Relaxed structures: NiHf

The crystal structure of NiHf was changed from P31m to CuPt type or CsCl type. The composition was held, and the atoms and the lattice relaxed within each structure's symmetry.

NiHf (P31m), relaxed in mBEEF (VASP):
{"group": "P31m", "cell": {"a": 7.598, "c": 5.538}, "sites": [["Hf", "1a", 0, 0, 0.9625], ["Hf", "2b", "1/3", "2/3", 0.9269], ["Hf", "3c", 0, 0.338, 0.6025], ["Hf", "3c", 0, 0.6734, 0.2797], ["Ni", "1a", 0, 0, 0.5082], ["Ni", "2b", "1/3", "2/3", 0.3912], ["Ni", "3c", 0, 0.3527, 0.0946], ["Ni", "3c", 0, 0.6833, 0.7956]]}

NiHf (R-3m), unstable to distortion according to a learned potential, relaxed in r2SCAN (VASP):
{"group": "R-3m", "cell": {"a": 3.332, "c": 10.476}, "sites": [["Hf", "3a", 0, 0, 0], ["Ni", "3b", 0, 0, 0.5]]}

NiHf (R-3m), unstable to distortion according to a learned potential, relaxed in PBEsol (VASP):
{"group": "R-3m", "cell": {"a": 3.317, "c": 10.411}, "sites": [["Hf", "3a", 0, 0, 0], ["Ni", "3b", 0, 0, 0.5]]}

NiHf (R-3m), unstable to distortion according to a learned potential, relaxed in mBEEF (VASP):
{"group": "R-3m", "cell": {"a": 3.339, "c": 10.23}, "sites": [["Hf", "3a", 0, 0, 0], ["Ni", "3b", 0, 0, 0.5]]}

NiHf (Pm-3m), unstable to distortion according to a learned potential, relaxed in r2SCAN (VASP):
{"group": "Pm-3m", "cell": {"a": 3.154}, "sites": [["Hf", "1a", 0, 0, 0], ["Ni", "1b", 0.5, 0.5, 0.5]]}
